Trigonal MgCd2Hg2Se5 from first principles

This crystal was derived from MgCd2Hg2Te5 (R3m; itself made from CdTe by substitution) by replacing Te by Se.

Method
We optimised the atoms and lattice with plane-wave HSE06 in VASP, keeping the symmetry. For comparison we relaxed it with r2SCAN (VASP).

Computing times, on virtual CPUs of a shared Intel Xeon server
Method | k-points | One run
HSE06 (VASP) | 4×4×4 | 21 min on 16 CPUs
r2SCAN (VASP) | 7×7×7 | 5.5 min on 2 CPUs
mBJ (VASP) | 7×7×7 | 16 min on 1 CPU
One run is the wall time to compute the 10-atom cell from scratch, at fixed geometry with those k-points, plus any analysis of its bands, orbitals and charges, which differs between methods. Semilocal runs correct the energies, forces and stresses of HSE06 (VASP) for a coarse k-mesh, and a single run's time leaves them out.

Spin-orbit coupling is left out of the properties listed below, though the crystal holds Hg. The HSE06 k-mesh is coarse, which can put its gap about 0.05 eV off.

Properties
Method | Band gap (eV) | Formation energy (eV/atom) | Volume per atom (Å³)
HSE06 | 0.85 | −0.704 | 28.67
r2SCAN | 0.36 | −0.684 | 28.66

In HSE06 the valence edge is mainly Se p; the conduction edge is mainly Hg s and Se s. PBEsol in the program VASP disagrees on the band gap, giving 0.00 eV. Local-orbital optB88-vdW in the program SIESTA disagrees on the band gap, giving 0.11 eV.

Stability
At 0 K, the machine-learned potential PET-OMat-S+D3(BJ) finds no imaginary vibration in a supercell of 40 atoms.

Structure
The crystal is trigonal (R3m). Its primitive cell in JSON:
{"lattice_angstrom": [[-4.3343, 0.0, 0.0], [2.1672, -3.7537, 0.0], [2.1672, 1.2512, 17.6244]], "species": ["Mg", "Cd", "Cd", "Se", "Se", "Se", "Se", "Se", "Hg", "Hg"], "fractional": [[0.601, 0.8005, 0.4015], [0.1994, 0.5997, 0.7992], [0.8029, 0.4015, 0.2044], [0.8996, 0.9498, 0.8494], [0.0985, 0.5493, 0.6478], [0.2954, 0.1477, 0.4431], [0.5036, 0.7518, 0.2553], [0.7022, 0.3511, 0.0533], [0.0007, 0.0004, 0.0011], [0.3966, 0.1983, 0.5949]]}